Relaxed structures: LiAlPb2O6

In LiAlPb2O6, a fraction x of the Pb atoms was replaced by Sn. Every composition used one cell of 10 atoms with 2 of these sites, and the atoms and the lattice relaxed.

LiAlPb2O6 (R3), relaxed in r2SCAN-L (VASP):
{"group": "R3", "cell": {"a": 5.306, "c": 14.169}, "sites": [["Al", "3a", 0, 0, 0.4784], ["Li", "3a", 0, 0, 0.9989], ["O", "9b", 0.0089, 0.3833, 0.2133], ["O", "9b", 0.0641, 0.6921, 0.056], ["Pb", "3a", 0, 0, 0.2683], ["Pb", "3a", 0, 0, 0.7735]]}

LiAlPb2O6 (R3), relaxed in AM05 (SIESTA):
{"group": "R3", "cell": {"a": 5.347, "c": 14.2}, "sites": [["Al", "3a", 0, 0, 0.5215], ["Li", "3a", 0, 0, 0.0046], ["O", "9b", 0.0283, 0.7332, 0.61], ["O", "9b", 0.053, 0.3404, 0.1184], ["Pb", "3a", 0, 0, 0.2284], ["Pb", "3a", 0, 0, 0.7334]]}

LiAlSnPbO6 (R3), relaxed in r2SCAN (our DFT code):
{"group": "R3", "cell": {"a": 5.185, "c": 14.293}, "sites": [["Al", "3a", 0, 0, 0.5245], ["Li", "3a", 0, 0, 0.9926], ["O", "9b", 0.04, 0.3347, 0.1252], ["O", "9b", 0.0421, 0.6678, 0.2782], ["Pb", "3a", 0, 0, 0.728], ["Sn", "3a", 0, 0, 0.2178]]}

LiAlSnPbO6 (R3), relaxed in r2SCAN-L (VASP):
{"group": "R3", "cell": {"a": 5.202, "c": 14.307}, "sites": [["Al", "3a", 0, 0, 0.5244], ["Li", "3a", 0, 0, 0.9937], ["O", "9b", 0.0028, 0.7097, 0.6112], ["O", "9b", 0.0441, 0.3352, 0.1246], ["Pb", "3a", 0, 0, 0.7289], ["Sn", "3a", 0, 0, 0.2187]]}

LiAlSnPbO6 (R3), relaxed in AM05 (SIESTA):
{"group": "R3", "cell": {"a": 5.247, "c": 14.309}, "sites": [["Al", "3a", 0, 0, 0.5244], ["Li", "3a", 0, 0, 0.9987], ["O", "9b", 0, 0.3824, 0.789], ["O", "9b", 0.0072, 0.713, 0.6104], ["Pb", "3a", 0, 0, 0.7311], ["Sn", "3a", 0, 0, 0.2207]]}

LiAlSn2O6 (R3), relaxed in r2SCAN-L (VASP):
{"group": "R3", "cell": {"a": 5.135, "c": 13.984}, "sites": [["Al", "3a", 0, 0, 0.5216], ["Li", "3a", 0, 0, 0.9932], ["O", "9b", 0.0235, 0.3354, 0.1241], ["O", "9b", 0.0457, 0.6679, 0.2813], ["Sn", "3a", 0, 0, 0.2181], ["Sn", "3a", 0, 0, 0.724]]}
